Relaxed structures from a DFT study of H on O's site in ZrO2 (Pca21)

They can include metastable forms and reference structures, such as a clean host or a free molecule. Learned potentials proposed many of the starting structures, and made any amorphous part.

A periodic cell (HO63Zr32, charge -2, atomic moments summing to 0.7 μB), relaxed in r2SCAN:
96
Lattice="10.5722 0 0 5.2861 -10.1442 0 5.2861 0 -10.1948" pbc="T T T"
Zr 18.702 -6.263 -10.185
Zr 10.72 -3.895 -10.152
Zr 16.017 -3.9 -10.187
Zr 8.094 -1.16 -10.188
Zr 13.317 -6.346 -10.108
O 14.667 -9.983 -8.966
O 19.945 -9.967 -8.939
O 17.32 -5.27 -8.903
O 12.047 -5.211 -8.881
O 9.384 -4.924 -8.915
O 14.678 -4.883 -8.893
O 12.013 -0.193 -8.924
O 6.684 -0.111 -8.92
O 16.618 -7.95 -8.378
O 8.741 -7.346 -8.406
O 14.005 -7.266 -8.356
O 6.02 -2.875 -8.37
O 8.638 -2.197 -8.374
O 13.942 -2.189 -8.373
O 11.289 -2.862 -8.35
Zr 18.358 -8.985 -7.668
Zr 5.147 -1.176 -7.666
Zr 10.392 -1.152 -7.659
Zr 12.862 -8.82 -7.594
Zr 10.573 -6.494 -7.648
Zr 15.728 -6.254 -7.647
Zr 7.826 -3.918 -7.64
Zr 13.073 -3.883 -7.632
H 10.919 -8.46 -7.361
O 9.15 -9.985 -6.376
O 14.463 -9.931 -6.391
O 6.538 -5.265 -6.363
O 14.474 -4.874 -6.362
O 11.811 -0.202 -6.385
O 11.852 -5.29 -6.334
O 9.173 -4.859 -6.341
O 6.549 -0.296 -6.334
O 7.25 -7.961 -5.84
O 15.182 -7.235 -5.807
O 7.247 -2.907 -5.8
O 12.512 -2.902 -5.804
O 4.58 -2.206 -5.826
O 9.878 -2.186 -5.816
O 9.9 -7.195 -5.682
O 12.593 -8.041 -5.587
Zr 10.749 -8.97 -5.138
Zr 16.012 -8.97 -5.139
Zr 8.118 -6.247 -5.1
Zr 13.402 -6.234 -5.079
Zr 5.48 -3.882 -5.101
Zr 10.731 -3.93 -5.119
Zr 8.113 -1.168 -5.123
Zr 13.382 -1.201 -5.109
O 11.981 -0.209 -3.85
O 9.349 -9.972 -3.846
O 14.638 -9.959 -3.835
O 6.723 -5.262 -3.801
O 11.997 -5.268 -3.795
O 9.357 -4.878 -3.791
O 14.645 -4.877 -3.818
O 6.701 -0.209 -3.808
O 5.984 -7.967 -3.305
O 8.617 -7.259 -3.258
O 5.984 -2.894 -3.261
O 11.273 -2.892 -3.27
O 3.344 -2.193 -3.272
O 8.627 -2.199 -3.261
O 11.244 -7.981 -3.212
O 13.924 -7.242 -3.238
Zr 7.765 -8.982 -2.604
Zr 13.034 -8.95 -2.574
Zr 5.135 -6.256 -2.559
Zr 5.126 -1.185 -2.557
Zr 10.397 -1.196 -2.568
Zr 10.385 -6.271 -2.522
Zr 7.773 -3.901 -2.515
Zr 13.041 -3.887 -2.536
O 9.142 -9.966 -1.302
O 14.41 -9.976 -1.3
O 11.776 -5.264 -1.252
O 3.845 -4.888 -1.271
O 1.23 -0.226 -1.297
O 6.494 -0.193 -1.268
O 6.466 -5.26 -1.238
O 9.116 -4.904 -1.239
O 7.229 -7.991 -0.823
O 4.581 -7.265 -0.776
O 12.523 -7.957 -0.721
O 9.855 -7.278 -0.704
O 1.938 -2.884 -0.712
O 7.215 -2.876 -0.714
O 4.567 -2.198 -0.723
O 9.865 -2.206 -0.73
Zr 5.48 -8.943 -0.061
Zr 10.733 -8.965 -0.007
Zr 8.098 -1.182 -0.014

A periodic cell (HO63Zr32, charge -3), relaxed in r2SCAN:
96
Lattice="10.5722 0 0 5.2861 -10.1442 0 5.2861 0 -10.1948" pbc="T T T"
Zr 10.694 -3.88 -10.183
Zr 15.981 -3.944 -10.188
Zr 13.22 -6.443 -10.047
Zr 10.846 -8.747 -9.901
O 14.616 -10.001 -8.961
O 19.88 -10.021 -8.961
O 11.964 -0.215 -8.955
H 11.739 -7.495 -8.855
O 17.311 -5.317 -8.909
O 12.027 -5.163 -8.862
O 9.349 -4.941 -8.928
O 14.653 -4.904 -8.889
O 6.65 -0.319 -8.896
O 8.816 -7.416 -8.518
O 16.59 -7.973 -8.412
O 5.975 -2.945 -8.35
O 11.285 -2.87 -8.369
O 8.635 -2.24 -8.413
O 13.927 -2.209 -8.378
O 13.939 -7.228 -8.219
Zr 12.984 -8.992 -7.683
Zr 18.347 -9.018 -7.722
Zr 10.477 -6.311 -7.661
Zr 7.767 -3.913 -7.658
Zr 5.128 -1.17 -7.679
Zr 10.381 -1.204 -7.681
Zr 15.717 -6.27 -7.65
Zr 13.089 -3.882 -7.624
O 9.151 -9.987 -6.403
O 14.461 -10.007 -6.394
O 6.511 -5.284 -6.351
O 9.146 -4.917 -6.379
O 11.821 -0.239 -6.421
O 11.812 -5.271 -6.347
O 14.464 -4.883 -6.348
O 6.549 -0.287 -6.329
O 7.243 -7.972 -5.938
O 12.496 -7.948 -5.866
O 9.867 -2.237 -5.853
O 9.858 -7.255 -5.821
O 15.169 -7.278 -5.835
O 7.241 -2.925 -5.817
O 12.509 -2.911 -5.793
O 4.578 -2.221 -5.822
Zr 10.747 -8.973 -5.179
Zr 16.016 -9.006 -5.186
Zr 8.091 -6.29 -5.113
Zr 13.396 -6.264 -5.115
Zr 5.462 -3.905 -5.083
Zr 10.729 -3.925 -5.092
Zr 8.11 -1.21 -5.096
Zr 13.389 -1.206 -5.121
O 9.365 -10 -3.882
O 14.662 -9.982 -3.853
O 11.978 -0.229 -3.863
O 6.753 -5.262 -3.8
O 12.009 -5.276 -3.812
O 9.371 -4.924 -3.813
O 14.668 -4.92 -3.803
O 6.734 -0.188 -3.82
O 5.989 -7.95 -3.48
O 13.903 -7.295 -3.352
O 11.26 -7.965 -3.302
O 8.649 -7.314 -3.343
O 5.989 -2.878 -3.287
O 11.261 -2.9 -3.266
O 3.333 -2.215 -3.285
O 8.637 -2.245 -3.288
Zr 7.697 -8.978 -2.618
Zr 13.054 -8.961 -2.556
Zr 13.03 -3.904 -2.552
Zr 5.112 -1.185 -2.588
Zr 5.148 -6.348 -2.544
Zr 10.359 -6.308 -2.528
Zr 7.773 -3.929 -2.506
Zr 10.403 -1.174 -2.518
O 14.313 -10.095 -1.357
O 9.102 -9.951 -1.325
O 11.75 -5.295 -1.264
O 3.808 -4.895 -1.268
O 1.224 -0.193 -1.279
O 6.436 -0.2 -1.286
O 6.397 -5.224 -1.24
O 9.086 -4.952 -1.249
O 7.024 -7.798 -1.096
O 4.427 -7.357 -0.918
O 12.427 -7.958 -0.765
O 4.54 -2.2 -0.762
O 9.759 -7.325 -0.713
O 1.905 -2.906 -0.726
O 7.18 -2.881 -0.738
O 9.842 -2.257 -0.732
Zr 2.754 -1.161 -0.053
Zr 10.685 -8.992 -0.037
Zr 13.399 -6.29 -0.046
Zr 8.074 -1.201 -0.029

A periodic cell (HO63Zr32, charge -3), relaxed in r2SCAN:
96
Lattice="10.5722 0 0 5.2861 -10.1442 0 5.2861 0 -10.1948" pbc="T T T"
Zr 18.691 -6.261 -10.193
Zr 10.69 -3.896 -10.188
Zr 8.065 -1.146 -10.18
Zr 13.304 -6.352 -10.146
O 14.745 -10.079 -9.03
O 19.957 -9.96 -8.961
O 17.29 -5.257 -8.931
O 12.044 -5.191 -8.919
O 9.351 -4.884 -8.947
O 14.645 -4.9 -8.925
O 12.045 -0.167 -8.929
O 6.714 -0.029 -8.913
O 14.134 -7.439 -8.599
O 16.668 -7.913 -8.411
O 8.786 -7.328 -8.409
O 5.997 -2.851 -8.414
O 11.273 -2.851 -8.4
O 8.606 -2.195 -8.374
O 13.925 -2.181 -8.402
Zr 18.369 -8.958 -7.693
Zr 15.678 -6.253 -7.688
Zr 7.798 -3.915 -7.664
Zr 13.049 -3.858 -7.656
Zr 5.146 -1.156 -7.686
Zr 10.398 -1.159 -7.679
Zr 10.642 -6.471 -7.631
Zr 12.871 -8.706 -7.51
H 10.958 -8.401 -7.267
O 9.14 -9.967 -6.396
O 14.458 -9.944 -6.431
O 6.491 -5.271 -6.395
O 14.444 -4.862 -6.409
O 9.118 -4.846 -6.358
O 11.799 -0.181 -6.406
O 11.767 -5.173 -6.341
O 6.514 -0.304 -6.348
O 7.228 -7.95 -5.861
O 15.097 -7.276 -5.914
O 4.547 -2.198 -5.859
O 7.206 -2.905 -5.816
O 12.469 -2.854 -5.836
O 9.837 -2.17 -5.834
O 9.924 -7.158 -5.649
O 12.631 -8.228 -5.383
Zr 15.977 -8.97 -5.176
Zr 13.283 -6.27 -5.176
Zr 8.069 -1.148 -5.152
Zr 10.717 -8.975 -5.124
Zr 8.086 -6.234 -5.132
Zr 5.428 -3.889 -5.133
Zr 10.668 -3.888 -5.118
Zr 13.359 -1.186 -5.134
O 9.306 -9.971 -3.856
O 14.602 -9.959 -3.868
O 14.584 -4.885 -3.873
O 11.941 -0.208 -3.869
O 6.673 -5.264 -3.843
O 11.932 -5.274 -3.824
O 9.292 -4.856 -3.817
O 6.641 -0.258 -3.801
O 5.938 -7.959 -3.353
O 8.569 -7.25 -3.296
O 5.928 -2.908 -3.277
O 11.236 -2.886 -3.275
O 3.306 -2.198 -3.306
O 8.594 -2.193 -3.285
O 11.18 -8.003 -3.188
O 13.885 -7.228 -3.249
Zr 7.728 -8.974 -2.63
Zr 12.99 -8.935 -2.623
Zr 5.079 -6.252 -2.601
Zr 10.348 -6.253 -2.57
Zr 13.008 -3.898 -2.573
Zr 5.085 -1.187 -2.554
Zr 10.358 -1.179 -2.581
Zr 7.722 -3.894 -2.549
O 9.085 -9.961 -1.32
O 14.371 -9.961 -1.333
O 11.745 -5.254 -1.281
O 6.429 -5.244 -1.281
O 3.807 -4.891 -1.307
O 9.087 -4.885 -1.272
O 1.185 -0.21 -1.304
O 6.442 -0.17 -1.266
O 7.196 -7.968 -0.876
O 9.841 -7.263 -0.801
O 4.573 -7.244 -0.785
O 7.186 -2.85 -0.752
O 4.527 -2.21 -0.753
O 9.838 -2.192 -0.75
O 12.517 -7.947 -0.735
O 1.912 -2.875 -0.737
Zr 5.477 -8.916 -0.051
Zr 10.701 -8.916 -0.009
Zr 10.71 -3.889 -0.028
Zr 8.067 -1.161 -0.042

A periodic cell (HO127Zr64, charge +1), relaxed in r2SCAN:
192
Lattice="0 10.1442 10.1948 0 10.1442 -10.1948 -10.5722 10.1442 0" pbc="T T T"
O -1.195 10.351 -8.909
O -3.861 15.023 -8.913
O -6.506 15.411 -8.912
O -1.855 13.004 -8.384
O -7.235 18.12 -8.353
Zr -0.168 8.964 -7.637
Zr -2.806 11.33 -7.643
Zr -5.451 14.037 -7.645
Zr -8.093 16.403 -7.646
O -1.431 10.333 -6.362
O -4.071 15.033 -6.363
O -6.717 15.406 -6.364
O -9.355 20.113 -6.369
O -0.718 13.019 -5.858
O -8.676 22.508 -5.884
O -0.711 7.958 -5.823
O -3.356 12.339 -5.827
O -5.999 13.028 -5.818
O -8.646 17.407 -5.819
O -3.357 17.41 -5.825
O -5.997 18.096 -5.815
Zr -2.489 8.96 -5.095
Zr -5.13 11.329 -5.096
Zr -7.772 14.035 -5.097
Zr -2.491 14.027 -5.09
Zr -10.419 16.4 -5.095
Zr -5.129 16.398 -5.093
Zr -7.772 19.086 -5.081
Zr -10.42 21.475 -5.095
O -1.221 5.261 -3.813
O -3.865 9.959 -3.815
O -6.507 10.336 -3.808
O -1.22 10.332 -3.816
O -9.153 15.027 -3.815
O -3.862 15.028 -3.814
O -6.507 15.401 -3.814
O -1.218 15.399 -3.823
O -9.148 20.109 -3.819
O -3.861 20.102 -3.814
O -6.501 20.471 -3.813
O -9.142 25.18 -3.81
O -1.937 7.954 -3.272
O -4.579 12.338 -3.272
O -7.231 13.028 -3.261
O -1.93 13.02 -3.283
O -9.864 17.41 -3.269
O -4.58 17.406 -3.269
O -7.225 18.097 -3.264
O -1.935 18.094 -3.277
O -9.857 22.491 -3.293
O -7.218 23.163 -3.29
Zr -0.163 3.89 -2.55
Zr -2.809 6.258 -2.549
Zr -5.454 8.96 -2.545
Zr -0.165 8.963 -2.55
Zr -8.091 11.327 -2.547
Zr -2.809 11.328 -2.549
Zr -5.452 14.033 -2.546
Zr -0.16 14.036 -2.548
Zr -8.094 16.396 -2.547
Zr -2.809 16.399 -2.549
Zr -5.447 19.105 -2.544
Zr -8.089 21.472 -2.547
O -1.429 5.254 -1.264
O -4.076 9.959 -1.266
O -6.725 10.331 -1.254
O -1.431 10.332 -1.268
O -9.357 15.03 -1.266
O -4.076 15.032 -1.266
O -6.716 15.404 -1.268
O -1.429 15.406 -1.27
O -9.358 20.102 -1.268
O -4.067 20.104 -1.265
O -6.713 20.477 -1.263
O -9.358 25.18 -1.265
O -0.699 2.887 -0.705
O -3.358 7.263 -0.72
O -6.007 7.956 -0.714
O -0.715 7.952 -0.724
O -8.668 12.324 -0.692
O -3.36 12.339 -0.723
O -6.014 13.023 -0.719
O -0.715 13.027 -0.728
O -8.641 17.4 -0.711
O -3.358 17.409 -0.72
O -5.999 18.099 -0.719
O -0.715 18.105 -0.727
O -8.643 22.485 -0.731
O -3.347 22.48 -0.724
O -5.998 23.169 -0.726
O -8.637 27.558 -0.72
Zr -10.441 11.289 -0.066
Zr -2.483 3.887 -0.004
Zr -5.129 6.251 -0.01
Zr -7.771 8.963 0.014
Zr -2.484 8.964 -0.002
Zr -5.126 11.33 0
Zr -7.78 14.029 -0.011
Zr -2.485 14.037 -0.001
Zr -10.416 16.406 -0.008
Zr -5.134 16.398 0.001
Zr -7.768 19.105 0.003
Zr -2.488 19.096 0.002
Zr -10.414 21.475 -0.001
Zr -5.123 21.475 0.001
Zr -7.772 24.177 0.003
Zr -10.412 26.551 -0.004
O -1.243 5.286 1.287
O -3.855 9.961 1.284
O -9.148 10.078 1.281
O -6.485 10.325 1.295
O -1.215 10.335 1.28
O -9.192 14.975 1.297
O -3.871 15.031 1.282
O -6.528 15.394 1.28
O -1.219 15.413 1.282
O -9.147 20.102 1.283
O -3.851 20.107 1.285
O -6.498 20.476 1.285
O -9.149 25.186 1.283
O -4.587 7.26 1.82
O -1.942 7.965 1.831
O -4.597 12.338 1.831
H -9.884 12.357 1.807
O -7.284 13.015 1.824
O -1.941 13.032 1.827
O -9.871 17.392 1.827
O -4.583 17.407 1.825
O -7.226 18.095 1.833
O -1.939 18.109 1.831
O -9.862 22.487 1.823
O -4.552 22.495 1.82
O -7.215 23.17 1.825
O -9.852 27.588 1.805
Zr -2.826 6.272 2.542
Zr -0.164 8.964 2.547
Zr -2.807 11.334 2.549
Zr -5.462 14.036 2.549
Zr -0.166 14.036 2.549
Zr -8.103 16.4 2.548
Zr -2.812 16.402 2.548
Zr -0.209 3.971 2.573
Zr -5.435 8.952 2.554
Zr -8.026 11.301 2.589
Zr -5.45 19.104 2.552
Zr -8.094 21.475 2.55
O -1.424 5.255 3.817
O -4.074 9.963 3.834
O -6.711 10.323 3.841
O -1.43 10.335 3.827
O -9.369 15.047 3.843
O -4.085 15.029 3.826
O -6.726 15.401 3.832
O -1.435 15.406 3.832
O -9.361 20.107 3.83
O -4.071 20.107 3.829
O -6.715 20.479 3.834
O -9.362 25.182 3.829
O -0.712 7.958 4.376
O -3.358 12.339 4.379
O -6.022 13.008 4.356
O -0.712 13.03 4.378
O -8.638 17.414 4.372
O -3.356 17.406 4.376
O -5.996 18.102 4.378
O -8.643 22.483 4.379
Zr -2.485 8.965 5.093
Zr -5.121 11.332 5.106
Zr -7.778 14.038 5.098
Zr -2.486 14.037 5.098
Zr -10.407 16.418 5.112
Zr -5.13 16.404 5.099
Zr -7.769 19.109 5.097
Zr -10.415 21.476 5.098
O -1.223 10.332 6.376
O -3.863 15.032 6.378
O -6.505 15.402 6.378
O -9.148 20.103 6.378
O -4.575 12.338 6.922
O -1.935 13.03 6.928
O -9.86 17.407 6.925
O -4.582 17.407 6.93
O -7.222 18.099 6.922
O -9.871 22.47 6.943
Zr -0.169 8.952 7.629
Zr -2.811 11.334 7.639
Zr -5.451 14.034 7.644
Zr -8.085 16.403 7.652
O -1.421 10.337 8.924
O -4.071 15.027 8.926
O -6.713 15.4 8.927
O -9.363 20.084 8.921

A periodic cell (HO127Zr64, charge -1), relaxed in r2SCAN:
192
Lattice="0 10.1442 10.1948 0 10.1442 -10.1948 -10.5722 10.1442 0" pbc="T T T"
O -1.226 10.362 -8.954
O -3.857 15.009 -8.912
O -6.499 15.411 -8.911
O -9.187 20.21 -8.93
O -1.855 12.981 -8.364
O -7.228 18.113 -8.367
Zr -0.154 9.023 -7.655
Zr -2.804 11.309 -7.654
Zr -5.443 14.035 -7.651
Zr -8.091 16.411 -7.638
O -1.439 10.301 -6.377
O -4.059 15.028 -6.369
O -6.701 15.396 -6.368
O -9.273 19.96 -6.335
O -0.707 7.946 -5.829
O -3.328 12.327 -5.816
O -5.986 13.024 -5.825
O -8.604 17.353 -5.784
O -3.335 17.392 -5.82
O -5.983 18.091 -5.833
O -0.69 13.115 -5.655
O -8.532 22.434 -5.673
Zr -10.377 21.484 -5.185
Zr -2.476 8.958 -5.094
Zr -5.115 11.329 -5.105
Zr -7.763 14.037 -5.103
Zr -2.481 14.044 -5.08
Zr -10.404 16.411 -5.102
Zr -5.117 16.398 -5.101
Zr -7.75 19.097 -5.099
O -1.217 5.26 -3.829
O -3.867 9.955 -3.823
O -6.501 10.326 -3.832
O -1.231 10.341 -3.835
O -9.142 15.02 -3.81
O -3.872 15.035 -3.806
O -6.502 15.403 -3.813
O -1.226 15.43 -3.811
O -9.149 20.097 -3.812
O -3.859 20.106 -3.825
O -6.502 20.475 -3.823
O -9.144 25.178 -3.805
O -1.929 7.956 -3.273
O -4.586 12.332 -3.269
O -7.216 13.02 -3.285
O -9.867 17.406 -3.267
O -4.577 17.415 -3.277
O -1.946 18.105 -3.268
O -1.967 13.061 -3.211
O -7.218 18.094 -3.25
O -9.862 22.486 -3.234
O -7.207 23.195 -3.217
Zr -0.161 3.89 -2.572
Zr -2.799 6.257 -2.555
Zr -5.447 8.959 -2.557
Zr -0.157 8.983 -2.57
Zr -8.086 11.319 -2.585
Zr -2.799 11.327 -2.559
Zr -0.166 14.027 -2.553
Zr -5.45 19.108 -2.55
Zr -8.107 21.481 -2.564
Zr -5.46 14.029 -2.538
Zr -8.098 16.4 -2.539
Zr -2.809 16.399 -2.547
O -1.427 5.25 -1.284
O -4.065 9.951 -1.276
O -6.715 10.331 -1.287
O -1.419 10.336 -1.276
O -9.374 15.02 -1.256
O -4.081 15.029 -1.264
O -6.734 15.387 -1.257
O -1.434 15.413 -1.259
O -9.353 20.102 -1.269
O -4.067 20.104 -1.275
O -6.71 20.481 -1.272
O -9.358 25.181 -1.26
O -0.732 2.857 -0.79
O -8.649 12.323 -0.784
O -3.351 7.264 -0.728
O -0.706 7.95 -0.723
O -6.003 7.957 -0.724
O -3.352 12.332 -0.714
O -6.014 13.019 -0.697
O -0.699 13.036 -0.702
O -8.636 17.402 -0.714
O -3.357 17.404 -0.719
O -5.989 18.097 -0.718
O -0.708 18.101 -0.738
O -8.627 22.475 -0.704
O -3.345 22.476 -0.721
O -5.979 23.185 -0.697
O -8.632 27.562 -0.72
Zr -10.426 11.305 -0.106
Zr -2.455 3.897 0.002
Zr -5.121 6.263 0
Zr -7.766 8.986 0.009
Zr -2.467 8.957 -0.011
Zr -5.127 11.317 -0.006
Zr -7.812 14.009 0.019
Zr -2.48 14.032 -0.006
Zr -10.424 16.387 0.023
Zr -5.134 16.39 0.005
Zr -7.766 19.103 -0.01
Zr -2.481 19.1 -0.014
Zr -10.403 21.475 -0.005
Zr -5.119 21.475 -0.006
Zr -7.766 24.181 0
Zr -10.404 26.559 0.005
O -1.235 5.242 1.262
O -3.849 9.959 1.274
O -6.493 10.311 1.255
O -1.21 10.331 1.273
O -9.137 15.048 1.299
O -3.852 15.032 1.279
O -6.498 15.386 1.284
O -1.209 15.411 1.282
O -9.14 20.101 1.276
O -3.863 20.089 1.274
O -6.498 20.479 1.278
O -9.141 25.185 1.287
H -9.774 12.507 1.439
O -4.57 7.258 1.817
O -1.93 7.951 1.822
O -4.601 12.327 1.833
O -1.94 13.03 1.827
O -9.862 17.408 1.836
O -4.576 17.402 1.829
O -7.217 18.095 1.823
O -1.925 18.112 1.811
O -9.861 22.479 1.83
O -4.554 22.479 1.829
O -7.214 23.174 1.83
O -9.845 27.591 1.819
O -7.302 13.051 1.893
Zr -2.781 6.234 2.535
Zr -5.442 8.968 2.532
Zr -0.159 8.957 2.545
Zr -2.803 11.327 2.54
Zr -0.159 14.036 2.541
Zr -8.086 16.387 2.55
Zr -2.793 16.41 2.539
Zr -5.449 19.103 2.541
Zr -8.086 21.472 2.541
Zr -0.127 3.75 2.631
Zr -8.159 11.348 2.636
Zr -5.448 14.029 2.556
O -1.4 5.251 3.814
O -4.06 9.95 3.822
O -6.684 10.339 3.816
O -1.426 10.327 3.817
O -9.31 14.999 3.846
O -4.059 15.028 3.821
O -6.687 15.419 3.836
O -1.423 15.402 3.82
O -9.352 20.101 3.817
O -4.07 20.101 3.822
O -6.711 20.473 3.821
O -9.356 25.164 3.828
O -0.7 7.953 4.383
O -3.344 12.327 4.368
O -5.957 13.05 4.396
O -0.707 13.024 4.363
O -8.639 17.4 4.372
O -3.348 17.402 4.369
O -5.988 18.1 4.374
O -8.629 22.476 4.374
Zr -2.483 8.954 5.086
Zr -5.124 11.322 5.085
Zr -7.736 14.045 5.13
Zr -2.479 14.034 5.079
Zr -10.404 16.374 5.08
Zr -5.115 16.398 5.089
Zr -7.764 19.096 5.083
Zr -10.411 21.47 5.08
O -1.216 10.329 6.358
O -3.853 15.029 6.374
O -6.49 15.412 6.389
O -9.148 20.092 6.356
O -4.578 12.334 6.928
O -1.935 13.024 6.894
O -9.862 17.4 6.915
O -4.573 17.407 6.922
O -7.221 18.098 6.916
O -9.867 22.469 6.904
Zr -0.167 8.942 7.61
Zr -2.808 11.338 7.63
Zr -5.436 14.035 7.657
Zr -8.091 16.406 7.654
O -1.425 10.32 8.894
O -4.058 15.034 8.932
O -6.709 15.409 8.933
O -9.35 20.08 8.896

A periodic cell (HO127Zr64, charge -3), relaxed in r2SCAN:
192
Lattice="0 10.1442 10.1948 0 10.1442 -10.1948 -10.5722 10.1442 0" pbc="T T T"
O -1.212 10.343 -8.955
O -3.855 14.994 -8.912
O -6.492 15.408 -8.921
O -1.807 12.971 -8.362
O -7.222 18.085 -8.359
Zr -2.776 11.327 -7.663
Zr -5.434 14.038 -7.663
Zr -0.133 9.033 -7.649
Zr -8.086 16.41 -7.634
O -1.446 10.29 -6.376
O -4.061 15.032 -6.376
O -6.697 15.393 -6.382
O -9.295 19.953 -6.328
O -0.712 7.937 -5.828
O -3.297 12.331 -5.824
O -5.973 13.023 -5.834
O -8.609 17.355 -5.78
O -3.341 17.408 -5.813
O -5.992 18.082 -5.828
O -0.623 13.14 -5.534
O -8.425 22.143 -5.231
Zr -2.487 8.946 -5.096
Zr -5.105 11.326 -5.112
Zr -7.759 14.039 -5.115
Zr -2.468 14.055 -5.077
Zr -10.404 16.41 -5.096
Zr -5.113 16.405 -5.111
Zr -7.751 19.135 -5.128
Zr -10.386 21.448 -5.111
O -1.222 5.245 -3.832
O -3.876 9.942 -3.822
O -6.493 10.328 -3.836
O -1.268 10.316 -3.819
O -9.139 15.007 -3.816
O -3.866 15.043 -3.821
O -6.505 15.406 -3.836
O -1.248 15.444 -3.785
O -9.195 19.999 -3.783
O -3.871 20.102 -3.831
O -6.503 20.46 -3.832
O -9.188 25.152 -3.788
O -1.936 7.932 -3.276
O -4.57 12.334 -3.305
O -7.212 13.016 -3.321
O -4.577 17.409 -3.271
O -7.215 18.09 -3.254
O -1.944 18.111 -3.268
O -1.989 13.071 -3.182
O -9.888 17.365 -3.245
O -7.225 23.227 -3.153
O -9.946 22.407 -3.096
Zr -0.155 3.888 -2.563
Zr -2.812 6.237 -2.557
Zr -0.164 8.957 -2.551
Zr -8.081 11.325 -2.586
Zr -2.809 11.32 -2.551
Zr -5.447 14.034 -2.579
Zr -5.457 19.109 -2.557
Zr -8.12 21.485 -2.627
Zr -5.456 8.95 -2.547
Zr -0.178 14.027 -2.542
Zr -8.099 16.403 -2.545
Zr -2.807 16.402 -2.546
O -1.427 5.236 -1.292
O -4.086 9.967 -1.265
O -6.74 10.324 -1.294
O -1.42 10.327 -1.267
O -9.372 15.027 -1.267
O -4.072 15.033 -1.279
O -6.71 15.397 -1.281
O -1.426 15.417 -1.253
O -9.345 20.091 -1.259
O -4.066 20.103 -1.279
O -6.71 20.493 -1.293
O -9.353 25.178 -1.254
O -0.7 2.867 -0.754
O -8.657 12.335 -0.822
O -5.98 13.008 -0.823
O -3.347 7.273 -0.741
O -6.007 7.939 -0.743
O -0.697 7.937 -0.701
O -3.333 12.334 -0.714
O -0.687 13.055 -0.664
O -8.62 17.407 -0.72
O -3.349 17.408 -0.718
O -5.982 18.109 -0.719
O -0.707 18.106 -0.737
O -8.601 22.462 -0.687
O -3.333 22.475 -0.722
O -5.958 23.202 -0.673
O -8.624 27.561 -0.714
Zr -10.396 11.295 -0.074
Zr -2.424 3.892 0.031
Zr -5.115 6.262 -0.008
Zr -7.764 9.001 0.049
Zr -2.464 8.956 0.004
Zr -5.145 11.344 0.017
Zr -7.762 13.993 -0.003
Zr -2.475 14.033 -0.005
Zr -10.416 16.363 0.038
Zr -5.128 16.395 -0.01
Zr -7.763 19.113 -0.023
Zr -2.476 19.104 -0.012
Zr -10.381 21.48 -0.021
Zr -5.111 21.48 -0.014
Zr -7.759 24.175 -0.009
Zr -10.389 26.567 0
O -6.378 10.192 1.194
O -1.253 5.291 1.253
O -3.795 9.971 1.282
O -9.148 10.13 1.296
O -1.178 10.341 1.276
O -9.091 15.03 1.297
O -3.85 15.039 1.268
O -6.488 15.395 1.264
O -1.2 15.424 1.285
O -9.124 20.105 1.277
O -3.852 20.096 1.268
O -6.488 20.485 1.268
O -9.134 25.189 1.287
H -9.66 12.505 1.47
O -7.086 12.905 1.618
O -4.552 7.248 1.803
O -1.926 7.97 1.848
O -4.527 12.341 1.818
O -1.921 13.046 1.833
O -9.853 17.414 1.829
O -4.573 17.409 1.818
O -7.213 18.101 1.82
O -1.925 18.109 1.813
O -9.849 22.484 1.831
O -4.542 22.479 1.831
O -7.208 23.177 1.834
O -9.84 27.605 1.812
Zr -2.753 6.214 2.534
Zr -5.423 8.961 2.532
Zr -0.147 8.961 2.542
Zr -2.779 11.336 2.535
Zr -5.477 14.015 2.526
Zr -0.153 14.042 2.533
Zr -2.794 16.41 2.537
Zr -5.445 19.105 2.533
Zr -8.081 21.476 2.536
Zr -8.087 16.393 2.554
Zr -10.525 13.773 2.735
Zr -8.271 11.567 2.799
O -4.036 9.95 3.816
O -6.653 10.327 3.798
O -1.412 10.342 3.822
O -4.061 15.012 3.814
O -6.688 15.412 3.798
O -1.424 15.401 3.818
O -9.345 20.115 3.816
O -4.069 20.099 3.821
O -6.703 20.479 3.813
O -9.358 25.164 3.828
O -1.424 5.274 3.862
O -9.348 15.115 3.899
O -6.034 13.004 4.316
O -0.7 7.982 4.386
O -3.359 12.33 4.374
O -0.709 13.023 4.359
O -8.645 17.441 4.373
O -3.357 17.393 4.363
O -5.988 18.097 4.361
O -8.627 22.48 4.367
Zr -2.482 8.967 5.082
Zr -5.145 11.312 5.051
Zr -7.843 13.988 5.06
Zr -2.483 14.032 5.075
Zr -10.44 16.404 5.105
Zr -5.139 16.374 5.072
Zr -7.757 19.103 5.082
Zr -10.408 21.474 5.079
O -6.524 15.402 6.349
O -1.221 10.339 6.361
O -3.87 15.02 6.361
O -9.149 20.094 6.36
O -4.598 12.332 6.918
O -1.942 13.021 6.904
O -9.863 17.405 6.94
O -4.587 17.395 6.914
O -7.226 18.092 6.906
O -9.873 22.469 6.895
Zr -0.169 8.957 7.619
Zr -2.822 11.34 7.627
Zr -5.461 14.038 7.642
Zr -8.094 16.39 7.641
O -1.423 10.331 8.897
O -4.062 15.038 8.925
O -6.711 15.41 8.919
O -9.354 20.078 8.909
